Magnetic moments of Lu3V3C5 (P63/mmc)

The starting structure is that of Hf3Al3C5 (P63/mmc), with Al replaced by V, and Hf replaced by Lu.

Method
VASP relaxed the atoms and the lattice in PBE, with PBE PAW potentials (C, V_pv, Lu_3), a 520 eV cutoff, Gaussian smearing of 0.1 eV and 9×9×1 k-points along the computed cell's own vectors. The spins are collinear and spin–orbit coupling is left out, so no moment has an orbital part. An atom's moment is the part within a sphere round it, so the atoms' moments needn't add up to the cell's.

Computing times, on virtual CPUs of a shared server
Method | k-points | Work | Runs | Total CPU time
PBE (VASP) | 9×9×1 | 1 cell of 22 atoms, relaxed | 6 | 3.7 h
A total includes any relaxation, mostly from another method's geometry, and further runs for band edges, spin states, other properties or references, whose cells and meshes can differ.

The PBE formation energy is against the pure elements, each relaxed by the same method, and has no fitted corrections. In a test on known compounds, such values lay typically 0.05 eV per atom from measured enthalpies, and over 0.18 in one case of ten. It doesn't show whether the crystal is stable against other compounds.

Structure
The crystal is hexagonal (P63/mmc). Its 22-atom cell in JSON:
{"lattice_angstrom": [[3.449, 0.0, 0.0], [-1.7245, 2.9869, 0.0], [0.0, 0.0, 28.1657]], "species": ["C", "C", "C", "C", "C", "C", "C", "C", "C", "C", "V", "V", "V", "V", "V", "V", "Lu", "Lu", "Lu", "Lu", "Lu", "Lu"], "fractional": [[0.6667, 0.3333, 0.5529], [0.0, 0.0, 0.3344], [0.0, 0.0, 0.8344], [0.3333, 0.6667, 0.4471], [0.3333, 0.6667, 0.0529], [0.6667, 0.3333, 0.9471], [0.0, 0.0, 0.1656], [0.0, 0.0, 0.6656], [0.3333, 0.6667, 0.25], [0.6667, 0.3333, 0.75], [0.3333, 0.6667, 0.3174], [0.6667, 0.3333, 0.8174], [0.0, 0.0, 0.25], [0.6667, 0.3333, 0.6826], [0.3333, 0.6667, 0.1826], [0.0, 0.0, 0.75], [0.6667, 0.3333, 0.0971], [0.6667, 0.3333, 0.4029], [0.3333, 0.6667, 0.5971], [0.3333, 0.6667, 0.9029], [0.0, 0.0, 0.5], [0.0, 0.0, 0.0]]}

Spin moments in μB, in the same order of atoms:
PBE: 0.00 0.00 0.00 0.00 0.00 0.00 0.00 0.00 0.00 0.00 0.00 0.00 0.00 0.00 0.00 0.00 0.00 0.00 0.00 0.00 0.00 0.00

Results
Net spin moment of the 22-atom cell: PBE gives 0.10 μB
Formation energy: PBE gives −0.331 eV/atom
Volume: PBE gives 13.19 Å³ per atom

In PBE the state given has no atom with a moment of 0.1 μB or more, and no gap or one of under 0.1 eV. Its spins started with sizes of 2.5 μB on V. The crystal was first relaxed from a start with parallel spins, and two other patterns of signs were then tried at that geometry. Both ended with much the same moments as the first. An order that wasn't tried may lie lower. The relaxation kept the symmetry of the atoms and their starting spins. Any distortions of under 0.02 Å were then averaged out.